Relaxed structures: Al5PAs3Sb

One point defect at a time was put into Al5PAs3Sb: As vacancy (site 1 of 3); As vacancy (site 3 of 3); Li interstitial. The perfect cell has 30 atoms. Its lattice was held, and the atoms relaxed.

Al5PAs3Sb (Cm), relaxed in PBE (VASP):
{"group": "Cm", "cell": {"a": 7.084, "b": 4.09, "c": 16.898, "beta": 98.03}, "sites": [["Al", "2a", 0.0994, 0.5, 0.7975], ["Al", "2a", 0.2, 0, 0.6005], ["Al", "2a", 0.3052, 0.5, 0.4153], ["Al", "2a", 0.397, 0, 0.1909], ["Al", "2a", 0.498, 0.5, 0.9945], ["As", "2a", 0.0496, 0.5, 0.6492], ["As", "2a", 0.3474, 0, 0.0428], ["As", "2a", 0.4489, 0.5, 0.8461], ["P", "2a", 0.1527, 0, 0.4577], ["Sb", "2a", 0.2518, 0.5, 0.2552]]}

A neutral As vacancy (site 1 of 3) in Al5PAs3Sb (Cm), 30-atom cell, relaxed in PBE (VASP):
29
Lattice="0 7.0836 0 6.1346 3.5418 0 0 2.3612 -16.7326" pbc="T T T"
As 2.079 5.925 -14.327
As 6.1 5.925 -14.327
As 4.09 9.415 -14.314
Al 0.011 4.73 -13.464
Al 2.034 8.272 -13.464
Al 4.09 4.72 -13.448
As 0.009 4.725 -10.931
As 4.09 4.713 -10.903
As 2.036 8.267 -10.931
Al 2.034 3.534 -10.053
Al 0.011 7.076 -10.053
Al 4.09 7.093 -10.072
P 2.018 3.521 -7.619
P 0.027 7.063 -7.619
P 4.09 7.105 -7.633
Al 2.094 5.87 -6.861
Al 6.085 5.87 -6.861
Al 4.09 9.49 -6.869
Sb 2.291 5.75 -4.093
Sb 5.889 5.75 -4.093
Sb 4.09 9.721 -4.109
Al 2.048 8.261 -3.261
Al 6.132 8.261 -3.261
Al 4.09 4.717 -2.043
As 2.053 8.274 -0.804
As 6.126 8.274 -0.804
Al 2.153 3.624 -0.143
Al 6.027 3.624 -0.143
Al 4.09 6.965 -0.12

A neutral As vacancy (site 3 of 3) in Al5PAs3Sb (Cm), 30-atom cell, spin-polarized, relaxed in PBE (VASP):
29
Lattice="0 7.0836 0 6.1346 3.5418 0 0 2.3612 -16.7326" pbc="T T T"
Al 0.001 2.366 -16.618
Al 2.044 5.907 -16.618
Al 4.09 9.447 -16.054
As 2.046 5.902 -14.159
As 6.134 5.902 -14.159
Al 4.09 4.528 -13.541
Al 2.204 8.357 -13.54
Al 5.975 8.357 -13.54
As 4.09 4.684 -10.998
As 2.081 8.281 -10.998
As 6.098 8.281 -10.998
Al 2.037 3.545 -10.152
Al 0.008 7.087 -10.152
Al 4.09 7.073 -10.139
P 2.034 3.548 -7.72
P 0.011 7.09 -7.72
P 4.09 7.074 -7.701
Al 0.006 2.358 -6.969
Al 2.039 5.9 -6.969
Al 4.09 9.452 -6.993
Sb 0.035 2.34 -4.231
Sb 2.01 5.882 -4.231
Sb 4.09 9.481 -4.249
Al 4.09 4.776 -3.069
Al 2.099 8.236 -3.069
Al 6.08 8.236 -3.069
As 4.09 4.813 -0.576
As 2.123 8.225 -0.576
As 6.056 8.225 -0.576

A neutral Li interstitial in Al5PAs3Sb (Cm), 30-atom cell, relaxed in PBE (VASP):
31
Lattice="0 7.0836 0 6.1346 3.5418 0 0 2.3612 -16.7326" pbc="T T T"
Al 0.014 2.372 -16.617
Al 2.03 5.913 -16.617
Al 4.09 9.467 -16.616
As 0.008 2.365 -14.14
As 2.037 5.907 -14.14
As 4.09 9.442 -14.138
Al 4.09 4.723 -13.352
Al 0 4.721 -13.314
Al 2.045 8.263 -13.314
As 4.09 4.722 -10.884
As 0 4.719 -10.825
As 2.045 8.261 -10.825
Al 2.064 3.545 -10.048
Al 4.09 7.06 -10.044
Al 6.116 10.629 -10.048
P 2.143 3.58 -7.652
P 4.09 6.954 -7.651
P 6.036 10.663 -7.652
Al 0.111 2.403 -7.037
Al 1.934 5.945 -7.037
Al 4.09 9.302 -7.034
Li 4.09 4.721 -5.882
Sb 0.005 2.371 -4.298
Sb 2.04 5.912 -4.298
Sb 4.09 9.448 -4.297
Al 2.046 8.269 -3.188
Al 6.134 8.269 -3.188
Al 4.09 4.727 -3.119
As 4.09 4.738 -0.666
As 2.048 8.283 -0.715
As 6.132 8.283 -0.715
